Crystal record: C10H10At2N2Pd (C2/m)

This crystal was modelled from C10H10I2N2Pd (C2/m) by replacing I by At.

Structure relaxed by r2SCAN+rVV10 in our DFT code. Also run on that structure: the hybrid HSE06 (our DFT code). Relaxed separately: rVV10 (our DFT code).

Computing times, on virtual CPUs of a shared AMD EPYC server
Method | k-points | One run
r2SCAN+rVV10 (our DFT code) | 3×3×4 | 45 s on 2 CPUs
r2SCAN+rVV10 (VASP) | 3×3×4 | not given
rVV10 (our DFT code) | 3×3×4 | 76 s on 1 CPU
mBEEF (VASP) | 3×3×4 | not given
r2SCAN+SOC (our DFT code) | 3×3×4 | 87 s on 4 CPUs
revM06 (VASP) | 2×2×2 | not given
HSE06 (our DFT code) | 2×2×3 | 77 s on 2 CPUs
One run is the wall time to compute the 25-atom cell from scratch, at fixed geometry with those k-points, plus any analysis of its bands, orbitals and charges, which differs between methods. Semilocal runs correct the energies, forces and stresses of HSE06 (our DFT code) for a coarse k-mesh, and a single run's time leaves them out.

The formation energy's elemental references include diamond-cubic C. Spin-orbit coupling splits the 6p bands of At by 2 eV or more, so the gaps, masses and densities of states of a method without it are rough. The HSE06 k-mesh is coarse, which can put its gap about 0.05 eV off.

data_C10H10At2N2Pd
_symmetry_space_group_name_H-M 'C2/m'
_symmetry_Int_Tables_number 12
_cell_length_a 7.689
_cell_length_b 15.424
_cell_length_c 5.551
_cell_angle_alpha 90
_cell_angle_beta 94.17
_cell_angle_gamma 90
loop_
_atom_site_label
_atom_site_fract_x
_atom_site_fract_y
_atom_site_fract_z
H1 0.1138 0.1362 0.1752
H2 0.1205 0.2985 0.1634
H3 0 0.3814 0.5
C1 0.0633 0.1753 0.317
C2 0.0657 0.265 0.3119
C3 0 0.311 0.5
N1 0 0.1312 0.5
Pd1 0 0 0.5
At1 0.7322 0 0.1474

Property | r2SCAN+rVV10 | HSE06 | rVV10
Band gap (eV) | 1.60 | 2.35 | 1.15
Formation energy (eV/atom) | −0.089 | n/a | −0.113
Volume per atom (Å³) | 13.13 | n/a | 13.13
Harmonic-mean hole mass (m_e) | 1.46 | n/a | n/a

In r2SCAN+rVV10 the gap is indirect; the valence edge is mainly At p and Pd d; the conduction edge is mainly Pd d and At p. revM06 typically makes a semiconductor's gap 1.3 eV too wide. The hybrid revM06 in the program VASP disagrees on the band gap, giving 3.94 eV.